Computed properties of Mo3N2 (R3m)

This crystal was derived from Zr3N2 (R3m; itself made from Hf3N2 by substitution) by replacing Zr by Mo.

The geometry is from PBE (VASP, 520 eV cutoff) under symmetry constraints. Values from the machine-learned potential PET-OMat-S and PBEsol (Quantum ESPRESSO) follow a separate relaxation.

Computing times, on virtual CPUs of a shared server
Method | k-points | One run
PBE (VASP) | 13×13×13 | not given
PBEsol (Quantum ESPRESSO) | 13×13×13 | 54 s on 6 CPUs
r2SCAN+rVV10 (VASP) | 13×13×13 | not given
PET-OMat-S | n/a | under 1 s on 1 CPU
One run is the wall time to compute the 5-atom cell from scratch, at fixed geometry with those k-points, plus any analysis of its bands, orbitals and charges, which differs between methods.

The density of states is a broadened average over interpolated bands, and can be 20% or more from the value at the Fermi level itself.

Property | PBE | PET-OMat-S | PBEsol
Formation energy (eV/atom) | −0.199 | −0.218 | −0.368
Volume per atom (Å³) | 11.32 | 11.29 | 10.96
Bulk modulus (GPa) | n/a | 297 | n/a
Density of states at E_F (states/eV per atom) | 0.55 | n/a | 0.51

It has no band gap in PBE, and the states at the Fermi level are mainly Mo d.

At 0 K, PET-OMat-S finds no imaginary vibration in a supercell of 80 atoms.

{"space_group": "R3m (No. 160, hexagonal axes)", "abc_angstrom": [2.901, 2.901, 23.293], "angles": [90, 90, 120], "sites": [["N", "3a", 0, 0, 0.3864], ["N", "3a", 0, 0, 0.5019], ["Mo", "3a", 0, 0, 0.9935], ["Mo", "3a", 0, 0, 0.7781], ["Mo", "3a", 0, 0, 0.229]]}